Relaxed structures: Na2SrSnBr6

In Na2SrSnBr6, every Sn atom was replaced by Ge or Pb. Each began in the structure of Na2SrSnBr6, and the atoms and the lattice relaxed within its symmetry.

Na2SrSnBr6 (R3), relaxed in HSE06 (our DFT code):
{"group": "R3", "cell": {"a": 7.594, "c": 20.339}, "sites": [["Br", "9b", 0.0048, 0.3077, 0.5984], ["Br", "9b", 0.008, 0.7048, 0.1004], ["Na", "3a", 0, 0, 0.5011], ["Na", "3a", 0, 0, 0.9976], ["Sn", "3a", 0, 0, 0.1951], ["Sr", "3a", 0, 0, 0.6981]]}

Na2SrSnBr6 (R3), relaxed in LDA (VASP):
{"group": "R3", "cell": {"a": 7.367, "c": 19.511}, "sites": [["Br", "9b", 0.0137, 0.3122, 0.5974], ["Br", "9b", 0.0186, 0.7094, 0.0989], ["Na", "3a", 0, 0, 0.502], ["Na", "3a", 0, 0, 0.9994], ["Sn", "3a", 0, 0, 0.1974], ["Sr", "3a", 0, 0, 0.7003]]}

Na2SrSnBr6 (R3), relaxed in r2SCAN+rVV10+SOC (our DFT code):
{"group": "R3", "cell": {"a": 7.48, "c": 19.999}, "sites": [["Br", "9b", 0.0136, 0.3142, 0.5974], ["Br", "9b", 0.0171, 0.707, 0.0993], ["Na", "3a", 0, 0, 0.0002], ["Na", "3a", 0, 0, 0.5026], ["Sn", "3a", 0, 0, 0.1964], ["Sr", "3a", 0, 0, 0.6991]]}

Na2SrSnBr6 (R3), relaxed in TPSSh (VASP):
{"group": "R3", "cell": {"a": 7.632, "c": 20.381}, "sites": [["Br", "9b", 0.004, 0.3057, 0.5982], ["Br", "9b", 0.0073, 0.7066, 0.1002], ["Na", "3a", 0, 0, 0.5012], ["Na", "3a", 0, 0, 0.9981], ["Sn", "3a", 0, 0, 0.1954], ["Sr", "3a", 0, 0, 0.6983]]}

Na2SrGeBr6 (R3), relaxed in PBEsol (our DFT code):
{"group": "R3", "cell": {"a": 7.379, "c": 19.712}, "sites": [["Br", "9b", 0.0045, 0.7089, 0.1027], ["Br", "9b", 0.0287, 0.3417, 0.2648], ["Ge", "3a", 0, 0, 0.1918], ["Na", "3a", 0, 0, 0.5014], ["Na", "3a", 0, 0, 0.9947], ["Sr", "3a", 0, 0, 0.6979]]}

Na2SrGeBr6 (R3), relaxed in r2SCAN (our DFT code):
{"group": "R3", "cell": {"a": 7.41, "c": 19.99}, "sites": [["Br", "9b", 0.0081, 0.7087, 0.1026], ["Br", "9b", 0.0241, 0.3421, 0.2644], ["Ge", "3a", 0, 0, 0.1909], ["Na", "3a", 0, 0, 0.503], ["Na", "3a", 0, 0, 0.9962], ["Sr", "3a", 0, 0, 0.6973]]}

Na2SrGeBr6 (R3), relaxed in r2SCAN+rVV10+SOC (our DFT code):
{"group": "R3", "cell": {"a": 7.341, "c": 19.832}, "sites": [["Br", "9b", 0.0083, 0.3545, 0.0692], ["Br", "9b", 0.0426, 0.6793, 0.5647], ["Ge", "3a", 0, 0, 0.8088], ["Na", "3a", 0, 0, 0.0028], ["Na", "3a", 0, 0, 0.4961], ["Sr", "3a", 0, 0, 0.3022]]}

Na2SrGeBr6 (R3), relaxed in TPSSh (VASP):
{"group": "R3", "cell": {"a": 7.475, "c": 19.967}, "sites": [["Br", "9b", 0.0114, 0.3621, 0.0688], ["Br", "9b", 0.0441, 0.6715, 0.5637], ["Ge", "3a", 0, 0, 0.8083], ["Na", "3a", 0, 0, 0.0054], ["Na", "3a", 0, 0, 0.4983], ["Sr", "3a", 0, 0, 0.3019]]}

Na2SrGeBr6 (R3), relaxed in LDA (SIESTA):
{"group": "R3", "cell": {"a": 7.31, "c": 19.011}, "sites": [["Br", "9b", 0.02, 0.7179, 0.1], ["Br", "9b", 0.0278, 0.3487, 0.265], ["Ge", "3a", 0, 0, 0.1942], ["Na", "3a", 0, 0, 0.5023], ["Na", "3a", 0, 0, 0.9929], ["Sr", "3a", 0, 0, 0.7038]]}

Na2SrPbBr6 (R3), relaxed in HSE06 (our DFT code):
{"group": "R3", "cell": {"a": 7.615, "c": 20.462}, "sites": [["Br", "9b", 0.0093, 0.3083, 0.5986], ["Br", "9b", 0.0098, 0.7027, 0.0991], ["Na", "3a", 0, 0, 0.5006], ["Na", "3a", 0, 0, 0.9992], ["Pb", "3a", 0, 0, 0.1971], ["Sr", "3a", 0, 0, 0.6984]]}

Na2SrPbBr6 (R3), relaxed in PBEsol (our DFT code):
{"group": "R3", "cell": {"a": 7.531, "c": 20.095}, "sites": [["Br", "9b", 0.0357, 0.3588, 0.0683], ["Br", "9b", 0.0374, 0.6781, 0.568], ["Na", "3a", 0, 0, 0.0005], ["Na", "3a", 0, 0, 0.4994], ["Pb", "3a", 0, 0, 0.8022], ["Sr", "3a", 0, 0, 0.3008]]}

Na2SrPbBr6 (R3), relaxed in LDA (VASP):
{"group": "R3", "cell": {"a": 7.386, "c": 19.599}, "sites": [["Br", "9b", 0.0398, 0.3539, 0.0691], ["Br", "9b", 0.0416, 0.6874, 0.5689], ["Na", "3a", 0, 0, 0.4983], ["Na", "3a", 0, 0, 0.9994], ["Pb", "3a", 0, 0, 0.8008], ["Sr", "3a", 0, 0, 0.2993]]}

Na2SrPbBr6 (R3), relaxed in r2SCAN+rVV10+SOC (our DFT code):
{"group": "R3", "cell": {"a": 7.5, "c": 20.092}, "sites": [["Br", "9b", 0.0185, 0.3705, 0.2641], ["Br", "9b", 0.0191, 0.7054, 0.0981], ["Na", "3a", 0, 0, 0.0016], ["Na", "3a", 0, 0, 0.5021], ["Pb", "3a", 0, 0, 0.1985], ["Sr", "3a", 0, 0, 0.6995]]}

Na2SrPbBr6 (R3), relaxed in TPSSh (VASP):
{"group": "R3", "cell": {"a": 7.66, "c": 20.503}, "sites": [["Br", "9b", 0.008, 0.3058, 0.5985], ["Br", "9b", 0.0089, 0.7044, 0.099], ["Na", "3a", 0, 0, 0.5007], ["Na", "3a", 0, 0, 0.999], ["Pb", "3a", 0, 0, 0.1974], ["Sr", "3a", 0, 0, 0.6988]]}

Na2SrGeBr6 (R3), held on the lattice of Na2SrSnBr6, relaxed in HSE06 (our DFT code):
{"group": "R3", "cell": {"a": 7.594, "c": 20.341}, "sites": [["Br", "9b", 0.0326, 0.346, 0.2653], ["Br", "9b", 0.046, 0.6699, 0.7713], ["Ge", "3a", 0, 0, 0.1884], ["Na", "3a", 0, 0, 0.5025], ["Na", "3a", 0, 0, 0.9914], ["Sr", "3a", 0, 0, 0.6962]]}

Na2SrGeBr6 (R3), held on the lattice of Na2SrSnBr6, relaxed in PBEsol (our DFT code):
{"group": "R3", "cell": {"a": 7.508, "c": 19.986}, "sites": [["Br", "9b", 0.0036, 0.7114, 0.8962], ["Br", "9b", 0.0091, 0.3673, 0.0684], ["Ge", "3a", 0, 0, 0.8087], ["Na", "3a", 0, 0, 0.0065], ["Na", "3a", 0, 0, 0.4998], ["Sr", "3a", 0, 0, 0.303]]}

Na2SrGeBr6 (R3), held on the lattice of Na2SrSnBr6, relaxed in r2SCAN (our DFT code):
{"group": "R3", "cell": {"a": 7.545, "c": 20.231}, "sites": [["Br", "9b", 0.0009, 0.7087, 0.1038], ["Br", "9b", 0.0293, 0.344, 0.2649], ["Ge", "3a", 0, 0, 0.1895], ["Na", "3a", 0, 0, 0.5023], ["Na", "3a", 0, 0, 0.9939], ["Sr", "3a", 0, 0, 0.6966]]}

Na2SrGeBr6 (R3), held on the lattice of Na2SrSnBr6, relaxed in r2SCAN+rVV10+SOC (our DFT code):
{"group": "R3", "cell": {"a": 7.481, "c": 19.996}, "sites": [["Br", "9b", 0.0097, 0.3599, 0.0688], ["Br", "9b", 0.0423, 0.6718, 0.5636], ["Ge", "3a", 0, 0, 0.8092], ["Na", "3a", 0, 0, 0.0049], ["Na", "3a", 0, 0, 0.4979], ["Sr", "3a", 0, 0, 0.3026]]}

Na2SrGeBr6 (R3), held on the lattice of Na2SrSnBr6, relaxed in TPSSh (VASP):
{"group": "R3", "cell": {"a": 7.634, "c": 20.376}, "sites": [["Br", "9b", 0.0038, 0.7145, 0.8956], ["Br", "9b", 0.0137, 0.3685, 0.0681], ["Ge", "3a", 0, 0, 0.8108], ["Na", "3a", 0, 0, 0.0087], ["Na", "3a", 0, 0, 0.498], ["Sr", "3a", 0, 0, 0.3031]]}

Na2SrGeBr6 (R3), held on the lattice of Na2SrSnBr6, relaxed in LDA (SIESTA):
{"group": "R3", "cell": {"a": 7.449, "c": 19.045}, "sites": [["Br", "9b", 0.0107, 0.7162, 0.1015], ["Br", "9b", 0.0318, 0.3499, 0.265], ["Ge", "3a", 0, 0, 0.195], ["Na", "3a", 0, 0, 0.4992], ["Na", "3a", 0, 0, 0.9916], ["Sr", "3a", 0, 0, 0.703]]}
